Crystal record: Ca2ZnPAs (Cmc21)

Ca2ZnPAs was built from Ca2MgPAs (Cmc21) by replacing Mg by Zn.

The geometry is from r2SCAN (our DFT code, 500 eV cutoff) under symmetry constraints. Single-point runs followed with the hybrid HSE06 (our DFT code) and LDA+U (VASP; U = 7.5 eV on Zn d). Values from PBEsol (our DFT code) follow a separate relaxation.

Computing times, on virtual CPUs of a shared AMD EPYC server
Method | k-points | One run
r2SCAN (our DFT code) | 6×4×6 | 96 s on 1 CPU
PBEsol (our DFT code) | 6×4×6 | 1.8 min on 1 CPU
LDA+U (VASP) | 6×4×6 | not given
r2SCAN+D3(BJ) (our DFT code) | 6×4×6 | 1.7 min on 1 CPU
HSE06 (our DFT code) | 4×2×4 | 2.1 min on 1 CPU
One run is the wall time to compute the 10-atom cell from scratch, at fixed geometry with those k-points, plus any analysis of its bands, orbitals and charges, which differs between methods.

The formation energy's elemental references include orthorhombic P.

{"space_group": "Cmc21 (No. 36)", "abc_angstrom": [4.108, 15.56, 7.159], "angles": [90, 90, 90], "sites": [["Zn", "4a", 0, 0.5956, 0.3391], ["P", "4a", 0, 0.169, 0.2571], ["Ca", "4a", 0, 0.0335, 0.9952], ["Ca", "4a", 0, 0.2079, 0.65], ["As", "4a", 0, 0.4347, 0.202]]}

Property | Method and value
Band gap (eV) | r2SCAN gives 1.20, HSE06 gives 1.58, PBEsol gives 0.77, LDA+U gives 0.79
Formation energy (eV/atom) | r2SCAN gives −1.164, PBEsol gives −1.005
Volume per atom (Å³) | r2SCAN gives 22.88, PBEsol gives 22.19
Mean static permittivity | r2SCAN gives 16.1
Bulk modulus (GPa) | PBEsol gives 56
Harmonic-mean electron mass (m_e) | r2SCAN gives 0.339, PBEsol gives 0.316, LDA+U gives 0.309
Harmonic-mean hole mass (m_e) | r2SCAN gives 0.39, PBEsol gives 0.34, LDA+U gives 0.35
Mean electronic permittivity | r2SCAN gives 8.80
Shear modulus (GPa) | PBEsol gives 35

In r2SCAN the gap is indirect; the valence edge is mainly As p and P p.

At 0 K, r2SCAN finds no imaginary vibration at the zone centre.